Relaxed structures: CaPS3

A uniaxial stress strained CaPS3 along [1-100]. Positive strain is tensile. Indices refer to the conventional cell of the ordered crystal (R-3). The atoms and the rest of the lattice relaxed, so that the only stress is the imposed one.

CaPS3 (R-3), relaxed in rev-vdW-DF2 (Quantum ESPRESSO):
{"group": "R-3", "cell": {"a": 6.492, "c": 19.346}, "sites": [["Ca", "6c", 0, 0, 0.1838], ["P", "6c", 0, 0, 0.4425], ["S", "18f", 0.0094, 0.3881, 0.2535]]}

CaPS3 (R-3), +1.5% uniaxial strain along [1-100], relaxed in HSE06+D3 (VASP):
{"group": "P-1", "cell": {"a": 6.476, "b": 6.57, "c": 7.583, "alpha": 90.66, "beta": 114.79, "gamma": 119.52}, "sites": [["Ca", "2i", 0.3626, 0.1815, 0.5463], ["P", "2i", 0.1101, 0.5555, 0.666], ["S", "2i", 0.108, 0.7295, 0.2494], ["S", "2i", 0.1252, 0.8575, 0.7512], ["S", "2i", 0.4832, 0.6232, 0.7502]]}

CaPS3 (R-3), +1.5% uniaxial strain along [1-100], relaxed in rev-vdW-DF2 (Quantum ESPRESSO):
{"group": "P-1", "cell": {"a": 6.458, "b": 6.556, "c": 7.415, "alpha": 90.74, "beta": 115.29, "gamma": 119.5}, "sites": [["Ca", "2i", 0.3643, 0.1824, 0.5492], ["P", "2i", 0.1146, 0.5578, 0.6728], ["S", "2i", 0.1051, 0.7328, 0.2395], ["S", "2i", 0.1291, 0.8648, 0.7614], ["S", "2i", 0.4967, 0.6296, 0.76]]}

CaPS3 (R-3), +1.5% uniaxial strain along [1-100], relaxed in r2SCAN+D3(BJ) (VASP):
{"group": "P-1", "cell": {"a": 6.455, "b": 6.552, "c": 7.389, "alpha": 90.73, "beta": 115.39, "gamma": 119.5}, "sites": [["Ca", "2i", 0.3645, 0.1824, 0.5494], ["P", "2i", 0.1142, 0.5576, 0.672], ["S", "2i", 0.1023, 0.729, 0.2408], ["S", "2i", 0.1289, 0.8608, 0.7601], ["S", "2i", 0.4917, 0.6286, 0.7588]]}

CaPS3 (R-3), +3% uniaxial strain along [1-100], relaxed in HSE06+D3 (VASP):
{"group": "P-1", "cell": {"a": 6.449, "b": 6.636, "c": 7.547, "alpha": 91.28, "beta": 114.37, "gamma": 119.05}, "sites": [["Ca", "2i", 0.3587, 0.1798, 0.5423], ["P", "2i", 0.1097, 0.5556, 0.6663], ["S", "2i", 0.1089, 0.7248, 0.2492], ["S", "2i", 0.1274, 0.8573, 0.7518], ["S", "2i", 0.4814, 0.6188, 0.7498]]}

CaPS3 (R-3), +3% uniaxial strain along [1-100], relaxed in rev-vdW-DF2 (Quantum ESPRESSO):
{"group": "P-1", "cell": {"a": 6.426, "b": 6.62, "c": 7.371, "alpha": 91.43, "beta": 114.81, "gamma": 118.99}, "sites": [["Ca", "2i", 0.3615, 0.1813, 0.5474], ["P", "2i", 0.1143, 0.558, 0.6732], ["S", "2i", 0.1051, 0.7287, 0.2394], ["S", "2i", 0.1296, 0.8639, 0.7622], ["S", "2i", 0.4957, 0.627, 0.7596]]}

CaPS3 (R-3), +3% uniaxial strain along [1-100], relaxed in r2SCAN+D3(BJ) (VASP):
{"group": "P-1", "cell": {"a": 6.422, "b": 6.616, "c": 7.349, "alpha": 91.44, "beta": 114.9, "gamma": 119.0}, "sites": [["Ca", "2i", 0.3616, 0.1813, 0.5476], ["P", "2i", 0.1138, 0.5578, 0.6723], ["S", "2i", 0.1024, 0.7249, 0.2408], ["S", "2i", 0.1294, 0.8599, 0.7609], ["S", "2i", 0.4907, 0.626, 0.7583]]}

CaPS3 (R-3), +4.5% uniaxial strain along [1-100], relaxed in HSE06+D3 (VASP):
{"group": "P-1", "cell": {"a": 6.421, "b": 6.702, "c": 7.513, "alpha": 91.98, "beta": 113.85, "gamma": 118.58}, "sites": [["Ca", "2i", 0.3556, 0.1787, 0.5391], ["P", "2i", 0.109, 0.5558, 0.6665], ["S", "2i", 0.1101, 0.7201, 0.2493], ["S", "2i", 0.1285, 0.8569, 0.7522], ["S", "2i", 0.4794, 0.6152, 0.7492]]}

CaPS3 (R-3), +4.5% uniaxial strain along [1-100], relaxed in rev-vdW-DF2 (Quantum ESPRESSO):
{"group": "P-1", "cell": {"a": 6.393, "b": 6.684, "c": 7.329, "alpha": 92.12, "beta": 114.33, "gamma": 118.49}, "sites": [["Ca", "2i", 0.3591, 0.1805, 0.5458], ["P", "2i", 0.1138, 0.5582, 0.6736], ["S", "2i", 0.1052, 0.7248, 0.2393], ["S", "2i", 0.1298, 0.8628, 0.763], ["S", "2i", 0.4947, 0.6245, 0.7593]]}

CaPS3 (R-3), +4.5% uniaxial strain along [1-100], relaxed in r2SCAN+D3(BJ) (VASP):
{"group": "P-1", "cell": {"a": 6.389, "b": 6.68, "c": 7.308, "alpha": 92.17, "beta": 114.39, "gamma": 118.49}, "sites": [["Ca", "2i", 0.3594, 0.1805, 0.5464], ["P", "2i", 0.1133, 0.5581, 0.6726], ["S", "2i", 0.1024, 0.721, 0.2409], ["S", "2i", 0.1291, 0.8588, 0.7617], ["S", "2i", 0.4898, 0.6239, 0.7578]]}

CaPS3 (R-3), +4.5% uniaxial strain along [1-100], other dimensions held, relaxed in HSE06+D3 (VASP):
{"group": "P-1", "cell": {"a": 6.503, "b": 6.724, "c": 7.642, "alpha": 64.5, "beta": 64.82, "gamma": 61.08}, "sites": [["Ca", "2i", 0.1784, 0.1764, 0.4696], ["P", "2i", 0.4466, 0.4445, 0.6654], ["S", "2i", 0.1417, 0.7173, 0.7489], ["S", "2i", 0.2699, 0.6081, 0.2519], ["S", "2i", 0.3906, 0.1405, 0.7497]]}

CaPS3 (R-3), +4.5% uniaxial strain along [1-100], other dimensions held, relaxed in rev-vdW-DF2 (Quantum ESPRESSO):
{"group": "P-1", "cell": {"a": 6.491, "b": 6.712, "c": 7.481, "alpha": 63.96, "beta": 64.29, "gamma": 61.08}, "sites": [["Ca", "2i", 0.1814, 0.1788, 0.4618], ["P", "2i", 0.4445, 0.4423, 0.672], ["S", "2i", 0.1374, 0.7227, 0.758], ["S", "2i", 0.2645, 0.6183, 0.2424], ["S", "2i", 0.3803, 0.1358, 0.7595]]}

CaPS3 (R-3), +4.5% uniaxial strain along [1-100], other dimensions held, relaxed in r2SCAN+D3(BJ) (VASP):
{"group": "P-1", "cell": {"a": 6.488, "b": 6.708, "c": 7.453, "alpha": 63.87, "beta": 64.2, "gamma": 61.08}, "sites": [["Ca", "2i", 0.1815, 0.1786, 0.4618], ["P", "2i", 0.4446, 0.4426, 0.6712], ["S", "2i", 0.1412, 0.719, 0.7567], ["S", "2i", 0.2685, 0.6171, 0.2435], ["S", "2i", 0.3812, 0.1398, 0.7583]]}
